SnHg2Zn2S5 (C2221)

This crystal was derived from MgHg2Zn2Te5 (I-4m2; itself made from MgHg4Te5 by substitution) by rearranging the Mg and Zn atoms into a pattern of space group C2221, then replacing Te by S, then replacing Mg by Sn.

Method
Structure relaxed by r2SCAN in the program VASP. Also run on that structure: the hybrid HSE06 (VASP).

Computing times, on virtual CPUs of a shared Intel Xeon server
Method | k-points | One run
r2SCAN (VASP) | 4×4×4 | not given
r2SCAN (GPAW) | 4×4×4 | 31 min on 8 CPUs
r2SCAN+D3(BJ) (VASP) | 4×4×4 | not given
mTASK (VASP) | 4×4×4 | not given
HSE06 (VASP) | 2×2×2 | not given
HSE12s (VASP) | 2×2×2 | not given
One run is the wall time to compute the 20-atom cell from scratch, at fixed geometry with those k-points, plus any analysis of its bands, orbitals and charges, which differs between methods.

Spin-orbit coupling is left out of the properties listed below, though the crystal holds Hg. The formation energy's elemental references include the S8 molecule.

Structure
The crystal is orthorhombic (C2221). Its primitive cell in fractional coordinates:
a, b, c = 5.882, 5.903, 14.426 Å; α, β, γ = 101.81°, 90°, 90°
Zn 0 0.5003 0.0006
Zn 0.5 0.9997 0.9994
Zn 0 0.9065 0.813
Zn 0.5 0.5935 0.187
Sn 0.5 0.4082 0.8165
Sn 0 0.0918 0.1835
S 0.75 0.0179 0.5
S 0.25 0.4821 0.5
S 0.7287 0.4302 0.2886
S 0.2713 0.8584 0.2886
S 0.7153 0.7574 0.081
S 0.2847 0.3236 0.081
S 0.7847 0.1764 0.919
S 0.2153 0.7426 0.919
S 0.7713 0.6416 0.7114
S 0.2287 0.0698 0.7114
Hg 0 0.3083 0.6166
Hg 0.5 0.7977 0.5953
Hg 0.5 0.1917 0.3834
Hg 0 0.7023 0.4047

Properties
Property | Method and value
Band gap (eV) | r2SCAN gives 0.31, HSE06 gives 0.76
Formation energy (eV/atom) | r2SCAN gives −0.445
Volume per atom (Å³) | r2SCAN gives 24.52
Harmonic-mean electron mass (m_e) | r2SCAN gives 0.551

In r2SCAN the gap is indirect; the valence edge is mainly S p and Sn s; the conduction edge is mainly S p and Hg s.

Stability
At 0 K, the machine-learned potential PET-OMAD-S finds a vibration that is very soft or unstable.